Relaxed structures: SiSn

In SiSn, one Sn atom in 12 (next to 4 Sn) was replaced by P, Pb or Bi. All runs used one cell of 24 atoms, in which the atoms and the lattice relaxed.

P substituting for Sn (next to 4 Sn) in SiSn (P3m1), 1 in 12, relaxed in PBEsol (GPAW):
{"group": "P3m1", "cell": {"a": 8.375, "c": 10.304}, "sites": [["P", "1a", 0, 0, 0.7472], ["Si", "1b", "1/3", "2/3", 0.1154], ["Si", "1b", "1/3", "2/3", 0.3448], ["Si", "1c", "2/3", "1/3", 0.3808], ["Si", "3d", 0.1637, 0.3274, 0.3945], ["Si", "3d", 0.3278, 0.1639, 0.3303], ["Si", "3d", 0.3287, 0.1643, 0.1026], ["Sn", "1a", 0, 0, 0.0057], ["Sn", "1c", "2/3", "1/3", 0.6312], ["Sn", "3d", 0.0011, 0.5005, 0.0272], ["Sn", "3d", 0.1612, 0.3224, 0.6464], ["Sn", "3d", 0.5031, 0.0061, 0.7572]]}

Pb substituting for Sn (next to 4 Sn) in SiSn (P3m1), 1 in 12, relaxed in PBEsol (GPAW):
{"group": "P3m1", "cell": {"a": 8.4, "c": 10.536}, "sites": [["Pb", "1a", 0, 0, 0.7616], ["Si", "1b", "1/3", "2/3", 0.1072], ["Si", "1b", "1/3", "2/3", 0.3303], ["Si", "1c", "2/3", "1/3", 0.3926], ["Si", "3d", 0.167, 0.334, 0.3889], ["Si", "3d", 0.3347, 0.1674, 0.3327], ["Si", "3d", 0.3359, 0.168, 0.1094], ["Sn", "1a", 0, 0, 0.033], ["Sn", "1c", "2/3", "1/3", 0.638], ["Sn", "3d", 0.0002, 0.5001, 0.7567], ["Sn", "3d", 0.0004, 0.5002, 0.0236], ["Sn", "3d", 0.1685, 0.337, 0.6344]]}

Bi substituting for Sn (next to 4 Sn) in SiSn (P3m1), 1 in 12, relaxed in PBEsol (GPAW):
{"group": "P3m1", "cell": {"a": 8.436, "c": 10.501}, "sites": [["Bi", "1a", 0, 0, 0.7565], ["Si", "1b", "1/3", "2/3", 0.1082], ["Si", "1b", "1/3", "2/3", 0.3321], ["Si", "1c", "2/3", "1/3", 0.3909], ["Si", "3d", 0.1666, 0.3332, 0.3876], ["Si", "3d", 0.3344, 0.1672, 0.3331], ["Si", "3d", 0.3372, 0.1686, 0.1092], ["Sn", "1a", 0, 0, 0.0391], ["Sn", "1c", "2/3", "1/3", 0.6366], ["Sn", "3d", 0.0011, 0.5006, 0.0245], ["Sn", "3d", 0.1733, 0.3465, 0.6343], ["Sn", "3d", 0.5022, 0.0043, 0.7569]]}
